Relaxed structures: CH7N3O3

In CH7N3O3, every C atom was replaced by Si, Ge or Sn. Each began in the structure of CH7N3O3, and the atoms and the lattice relaxed within its symmetry.

CH7N3O3 (P21/c), relaxed in HSE06+D3 (VASP):
{"group": "P2_1/c", "cell": {"a": 3.712, "b": 11.363, "c": 11.164, "beta": 99.31}, "sites": [["C", "4e", 0.4331, 0.6631, 0.5232], ["H", "4e", 0.1083, 0.7051, 0.9365], ["H", "4e", 0.2716, 0.6556, 0.5957], ["H", "4e", 0.2824, 0.1499, 0.939], ["H", "4e", 0.3423, 0.5993, 0.452], ["H", "4e", 0.4425, 0.1173, 0.6512], ["H", "4e", 0.4703, 0.6547, 0.0367], ["H", "4e", 0.4873, 0.2434, 0.1894], ["N", "4e", 0.0539, 0.0666, 0.2986], ["N", "4e", 0.3854, 0.7181, 0.9711], ["N", "4e", 0.389, 0.201, 0.6202], ["O", "4e", 0.0552, 0.6708, 0.2039], ["O", "4e", 0.075, 0.0049, 0.7804], ["O", "4e", 0.2996, 0.0348, 0.3839]]}

CH7N3O3 (P21/c), relaxed in rVV10 (our DFT code):
{"group": "P2_1/c", "cell": {"a": 3.719, "b": 11.386, "c": 11.04, "beta": 98.3}, "sites": [["C", "4e", 0.4323, 0.6597, 0.5251], ["H", "4e", 0.1023, 0.708, 0.9361], ["H", "4e", 0.2672, 0.6515, 0.599], ["H", "4e", 0.2825, 0.148, 0.9374], ["H", "4e", 0.3458, 0.5956, 0.4526], ["H", "4e", 0.4437, 0.1182, 0.6541], ["H", "4e", 0.4638, 0.6558, 0.0379], ["H", "4e", 0.4883, 0.2415, 0.1932], ["N", "4e", 0.0527, 0.0653, 0.2999], ["N", "4e", 0.381, 0.7203, 0.9718], ["N", "4e", 0.3861, 0.2027, 0.623], ["O", "4e", 0.0553, 0.6717, 0.2007], ["O", "4e", 0.0821, 0.0066, 0.7809], ["O", "4e", 0.3034, 0.0318, 0.3855]]}

CH7N3O3 (P21/c), relaxed in r2SCAN+D3(BJ) (our DFT code):
{"group": "P2_1/c", "cell": {"a": 3.692, "b": 11.347, "c": 10.963, "beta": 98.33}, "sites": [["C", "4e", 0.434, 0.6612, 0.5244], ["H", "4e", 0.1048, 0.7068, 0.9364], ["H", "4e", 0.2756, 0.6535, 0.6001], ["H", "4e", 0.2792, 0.1486, 0.9406], ["H", "4e", 0.3408, 0.5977, 0.4522], ["H", "4e", 0.4417, 0.1185, 0.6543], ["H", "4e", 0.4666, 0.6555, 0.0377], ["H", "4e", 0.4832, 0.2415, 0.1921], ["N", "4e", 0.051, 0.0643, 0.3019], ["N", "4e", 0.3832, 0.7193, 0.9717], ["N", "4e", 0.3851, 0.2022, 0.6224], ["O", "4e", 0.0536, 0.6697, 0.2001], ["O", "4e", 0.0827, 0.0071, 0.7778], ["O", "4e", 0.2964, 0.0314, 0.3876]]}

CH7N3O3 (P21/c), relaxed in LDA (CP2K):
{"group": "P2_1/c", "cell": {"a": 3.543, "b": 11.113, "c": 11.023, "beta": 99.95}, "sites": [["C", "4e", 0.415, 0.6553, 0.526], ["H", "4e", 0.0454, 0.7121, 0.9381], ["H", "4e", 0.2586, 0.6443, 0.6031], ["H", "4e", 0.2803, 0.1419, 0.9385], ["H", "4e", 0.313, 0.5896, 0.4529], ["H", "4e", 0.4437, 0.6569, 0.0439], ["H", "4e", 0.4619, 0.7434, 0.308], ["H", "4e", 0.4779, 0.1131, 0.6448], ["N", "4e", 0.0695, 0.0692, 0.2987], ["N", "4e", 0.3524, 0.7234, 0.9755], ["N", "4e", 0.4195, 0.2024, 0.6181], ["O", "4e", 0.0448, 0.6763, 0.2006], ["O", "4e", 0.0774, 0.0042, 0.7804], ["O", "4e", 0.3428, 0.0365, 0.3828]]}

SnH7N3O3 (P21/c), relaxed in rVV10 (our DFT code):
{"group": "P2_1/c", "cell": {"a": 4.438, "b": 12.35, "c": 11.093, "beta": 95.36}, "sites": [["H", "4e", 0.1642, 0.7252, 0.8679], ["H", "4e", 0.1695, 0.2274, 0.8052], ["H", "4e", 0.1752, 0.5926, 0.8661], ["H", "4e", 0.2326, 0.133, 0.0519], ["H", "4e", 0.2558, 0.6295, 0.6032], ["H", "4e", 0.36, 0.1373, 0.5556], ["H", "4e", 0.457, 0.6077, 0.065], ["N", "4e", 0.1717, 0.6581, 0.9232], ["N", "4e", 0.3033, 0.5552, 0.27], ["N", "4e", 0.4667, 0.6616, 0.9943], ["O", "4e", 0.2155, 0.5109, 0.3658], ["O", "4e", 0.282, 0.6562, 0.257], ["O", "4e", 0.4106, 0.0034, 0.6898], ["Sn", "4e", 0.3907, 0.1714, 0.9237]]}

SnH7N3O3 (P21/c), relaxed in r2SCAN+D3(BJ) (our DFT code):
{"group": "P2_1/c", "cell": {"a": 4.499, "b": 12.495, "c": 10.801, "beta": 94.6}, "sites": [["H", "4e", 0.1656, 0.7311, 0.8692], ["H", "4e", 0.1782, 0.6012, 0.8625], ["H", "4e", 0.1933, 0.2253, 0.8026], ["H", "4e", 0.246, 0.1369, 0.0557], ["H", "4e", 0.2485, 0.6326, 0.6013], ["H", "4e", 0.3712, 0.141, 0.5577], ["H", "4e", 0.4492, 0.6123, 0.0652], ["N", "4e", 0.1748, 0.6638, 0.9226], ["N", "4e", 0.3026, 0.5478, 0.2705], ["N", "4e", 0.4608, 0.6656, 0.994], ["O", "4e", 0.231, 0.5029, 0.3694], ["O", "4e", 0.2545, 0.6445, 0.2554], ["O", "4e", 0.4203, 0.0064, 0.6901], ["Sn", "4e", 0.4025, 0.1713, 0.9241]]}

SnH7N3O3 (P21/c), relaxed in LDA (CP2K):
{"group": "P2_1/c", "cell": {"a": 4.236, "b": 12.058, "c": 10.788, "beta": 93.75}, "sites": [["H", "4e", 0.1707, 0.7292, 0.8631], ["H", "4e", 0.1745, 0.2285, 0.8081], ["H", "4e", 0.1972, 0.593, 0.8556], ["H", "4e", 0.2285, 0.1316, 0.0532], ["H", "4e", 0.2469, 0.6266, 0.6033], ["H", "4e", 0.3367, 0.1376, 0.554], ["H", "4e", 0.4467, 0.6054, 0.0668], ["N", "4e", 0.1766, 0.6579, 0.9169], ["N", "4e", 0.2921, 0.5567, 0.2683], ["N", "4e", 0.4665, 0.6612, 0.9935], ["O", "4e", 0.2055, 0.5101, 0.3651], ["O", "4e", 0.2598, 0.6591, 0.2554], ["O", "4e", 0.4109, 0.5004, 0.1846], ["Sn", "4e", 0.3985, 0.1752, 0.9265]]}
